Relaxed structures: SnGeSe4

A uniaxial stress strained SnGeSe4 along [001]. Positive strain is tensile. Indices refer to the conventional cell of the ordered crystal (P2/m). On the hexagonal axes of the simpler crystal in which Ge and Sn aren't told apart, [001] is of the type <10-10>. The atoms and the rest of the lattice relaxed, so that the only stress is the imposed one.

SnGeSe4 (P2/m), -1% uniaxial strain along [001], relaxed in PBE+D3(BJ) (GPAW):
{"group": "P2/m", "cell": {"a": 5.958, "b": 3.73, "c": 6.401, "beta": 90.09}, "sites": [["Ge", "1a", 0, 0, 0], ["Se", "2m", 0.2657, 0, 0.6799], ["Se", "2n", 0.2559, 0.5, 0.1547], ["Sn", "1f", 0, 0.5, 0.5]]}

SnGeSe4 (P2/m), -1% uniaxial strain along [001], relaxed in LDA (CP2K):
{"group": "P2/m", "cell": {"a": 5.857, "b": 3.705, "c": 6.354, "beta": 90.09}, "sites": [["Ge", "1a", 0, 0, 0], ["Se", "2m", 0.2661, 0, 0.6795], ["Se", "2n", 0.257, 0.5, 0.155], ["Sn", "1f", 0, 0.5, 0.5]]}

SnGeSe4 (P2/m), +1% uniaxial strain along [001], relaxed in PBE+D3(BJ) (GPAW):
{"group": "P2/m", "cell": {"a": 5.898, "b": 3.713, "c": 6.53, "beta": 90.11}, "sites": [["Ge", "1a", 0, 0, 0], ["Se", "2m", 0.2672, 0, 0.3204], ["Se", "2n", 0.2569, 0.5, 0.845], ["Sn", "1f", 0, 0.5, 0.5]]}

SnGeSe4 (P2/m), +1% uniaxial strain along [001], relaxed in LDA (CP2K):
{"group": "P2/m", "cell": {"a": 5.766, "b": 3.693, "c": 6.482, "beta": 90.05}, "sites": [["Ge", "1a", 0, 0, 0], ["Se", "2m", 0.2692, 0, 0.3207], ["Se", "2n", 0.2593, 0.5, 0.8445], ["Sn", "1f", 0, 0.5, 0.5]]}

SnGeSe4 (P2/m), +2% uniaxial strain along [001], relaxed in PBE+D3(BJ) (GPAW):
{"group": "P2/m", "cell": {"a": 5.856, "b": 3.708, "c": 6.595, "beta": 90.19}, "sites": [["Ge", "1a", 0, 0, 0], ["Se", "2m", 0.2684, 0, 0.3207], ["Se", "2n", 0.2578, 0.5, 0.8449], ["Sn", "1f", 0, 0.5, 0.5]]}

SnGeSe4 (P2/m), +2% uniaxial strain along [001], relaxed in LDA (CP2K):
{"group": "P2/m", "cell": {"a": 5.711, "b": 3.69, "c": 6.547, "beta": 90.08}, "sites": [["Ge", "1a", 0, 0, 0], ["Se", "2m", 0.2712, 0, 0.3209], ["Se", "2n", 0.2609, 0.5, 0.8442], ["Sn", "1f", 0, 0.5, 0.5]]}

SnGeSe4 (P2/m), +2% uniaxial strain along [001], other dimensions held, relaxed in PBE+D3(BJ) (GPAW):
{"group": "P2/m", "cell": {"a": 5.93, "b": 3.721, "c": 6.595, "beta": 90.05}, "sites": [["Ge", "1a", 0, 0, 0], ["Se", "2m", 0.2648, 0, 0.3201], ["Se", "2n", 0.2549, 0.5, 0.8448], ["Sn", "1f", 0, 0.5, 0.5]]}

SnGeSe4 (P2/m), +2% uniaxial strain along [001], other dimensions held, relaxed in LDA (CP2K):
{"group": "P2/m", "cell": {"a": 5.816, "b": 3.697, "c": 6.547, "beta": 90.0}, "sites": [["Ge", "1a", 0, 0, 0], ["Se", "2m", 0.266, 0, 0.3204], ["Se", "2n", 0.2568, 0.5, 0.8443], ["Sn", "1f", 0, 0.5, 0.5]]}
